Relaxed structures: NdLaBr4

In a sheet of NdLaBr4, every Br atom was replaced by Cl or I. Each began in the structure of NdLaBr4, and the atoms and the in-plane lattice relaxed within its symmetry.

A sheet of NdLaCl4, spin-polarized, relaxed in PBEsol (VASP):
6
Lattice="3.5094 0 0 0 7.0448 0 0 0 16.1794" pbc="T T F"
Cl 1.755 1.765 6.501
Cl 1.755 5.28 6.501
La 0 0 8.09
Nd 0 3.522 8.09
Cl 1.755 1.765 9.678
Cl 1.755 5.28 9.678

A sheet of NdLaI4, spin-polarized, relaxed in PBEsol (VASP):
6
Lattice="3.8695 0 0 0 7.7866 0 0 0 16.6849" pbc="T T F"
I 1.935 1.942 6.48
I 1.935 5.844 6.48
La 0 0 8.342
Nd 0 3.893 8.342
I 1.935 1.942 10.205
I 1.935 5.844 10.205
